MgCd3Zn4Se8 (R3m)

MgCd3Zn4Se8 was modelled from MgCd3Zn4Te8 (R3m; itself made from CdZnTe2 by substitution) by replacing Te by Se.

We optimised the atoms and lattice with plane-wave HSE06 in VASP, keeping the symmetry. For comparison we relaxed it with r2SCAN (VASP).

Computing times, on virtual CPUs of a shared Intel Xeon server
Method | k-points | One run
HSE06 (VASP) | 2×2×2 | not given
r2SCAN (VASP) | 3×3×3 | not given
TASK (GPAW) | 3×3×3 | 7.7 min on 2 CPUs
revPBE0 (VASP) | 2×2×2 | not given
One run is the wall time to compute the 16-atom cell from scratch, at fixed geometry with those k-points, plus any analysis of its bands, orbitals and charges, which differs between methods. Semilocal runs correct the energies, forces and stresses of HSE06 (VASP) for a coarse k-mesh, and a single run's time leaves them out.

The HSE06 k-mesh is coarse, which can put its gap about 0.05 eV off.

The crystal is trigonal (R3m). Its primitive cell in POSCAR format:
MgCd3Zn4Se8
1.0
4.1592 2.4013 6.8524
-4.1592 2.4013 6.8524
0 -4.8026 6.8524
Mg Zn Cd Se
1 4 3 8
Direct
0.5011 0.5011 0.5011
0.9992 0.5003 0.5003
0.9996 0.9996 0.9996
0.5003 0.9992 0.5003
0.5003 0.5003 0.9992
0.5028 0.0004 0.0004
0.0004 0.5028 0.0004
0.0004 0.0004 0.5028
0.6301 0.1299 0.1299
0.1281 0.6157 0.6157
0.6276 0.6276 0.6276
0.1188 0.1188 0.1188
0.1299 0.6301 0.1299
0.6157 0.1281 0.6157
0.1299 0.1299 0.6301
0.6157 0.6157 0.1281

At 0 K, the machine-learned potential PET-MAD-S 1.6 finds no imaginary vibration at the zone centre.

Property | Method and value
Band gap (eV) | HSE06 gives 1.96, r2SCAN gives 1.46
Formation energy (eV/atom) | HSE06 gives −0.873, r2SCAN gives −0.862
Volume per atom (Å³) | HSE06 gives 25.66, r2SCAN gives 25.40

In HSE06 the gap is direct; the valence edge is mainly Se p; the conduction edge is mainly Se s and Zn s. revPBE0 typically makes a semiconductor's gap 0.6 eV too wide. The hybrid revPBE0 in the program VASP disagrees on the band gap, giving 2.73 eV. Local-orbital LDA in the program SIESTA disagrees on the band gap, giving 0.83 eV.